Computed properties of TaRuRhNi (Pmmm)

This crystal was built from TaRuPtNi (Pmmm) by replacing Pt by Rh.

The geometry is from r2SCAN (our DFT code, 500 eV cutoff) under symmetry constraints. Values from PBEsol (our DFT code) follow a separate relaxation.

Computing times, on virtual CPUs of a shared AMD EPYC server
Method | k-points | One run
r2SCAN (our DFT code) | 10×10×10 | 57 s on 1 CPU
PBEsol (our DFT code) | 10×10×10 | 47 s on 1 CPU
SCAN (GPAW) | 10×10×10 | not given
HSE06 (our DFT code) | 8×8×8 | 49 s on 4 CPUs
HISS (our DFT code) | 8×8×8 | 57 s on 4 CPUs
One run is the wall time to compute the 4-atom cell from scratch, at fixed geometry with those k-points, plus any analysis of its bands, orbitals and charges, which differs between methods.

The properties listed below are for a state with no moment on Ni. The plasma energy is the unscreened one, from the bands' slopes on the Fermi surface, which was sampled on a fine grid of its own, and not on the k-mesh. It is not the plasmon's energy, which is shifted by transitions between bands. Among metals that have been measured, Drude fits to optical data mostly come within 10% of such values for simple and noble metals. They are up to about 40% lower for transition metals and their compounds, and lower still for strongly correlated ones. The mean over directions is a root mean square. Spin-orbit coupling can matter with Ta: in tests on metals with 5d elements, it lowered the plasma energy by 5% typically and 17% at most. The resistivity is only the part that phonons cause in a perfect, ordered crystal, by the Boltzmann equation with harmonic phonons and no thermal expansion. In tests, half of 74 compounds measured 1.1 to 2 times r2SCAN's value, or 1.2 to 2.1 times PBEsol's, in part from their defects. A quarter measured more, carbides often several times as much, and a few about a third less than was computed. Spin-orbit coupling is left out, and can matter with Ta: in tests with Ta, W, Re, Ir and Pt, leaving it out put the resistivity 4 to 36% low. The mean over directions is the inverse of the mean conductivity, and is near a polycrystal's value.

Formation energy (eV/atom): r2SCAN gives −0.404, PBEsol gives −0.394
Volume per atom (Å³): r2SCAN gives 13.69, PBEsol gives 13.52
Resistivity from phonons at 300 K (mean over directions), in μΩ cm: r2SCAN gives 14.9, PBEsol gives 14.8
Drude plasma energy (mean over directions), in eV: r2SCAN gives 5.06, PBEsol gives 5.12

It has no band gap in r2SCAN, and the states at the Fermi level are mainly Ru d, Rh d and Ni d. It has none in HSE06 or HISS either.

At 0 K, r2SCAN finds no imaginary vibration in a supercell of 192 atoms.

The crystal is orthorhombic (Pmmm). Its primitive cell in JSON:
{"lattice_angstrom": [[3.6701, 0.0, 0.0], [0.0, 3.8188, 0.0], [0.0, 0.0, 3.9079]], "species": ["Ni", "Ru", "Ta", "Rh"], "fractional": [[0.0, 0.5, 0.5], [0.5, 0.5, 0.0], [0.0, 0.0, 0.0], [0.5, 0.0, 0.5]]}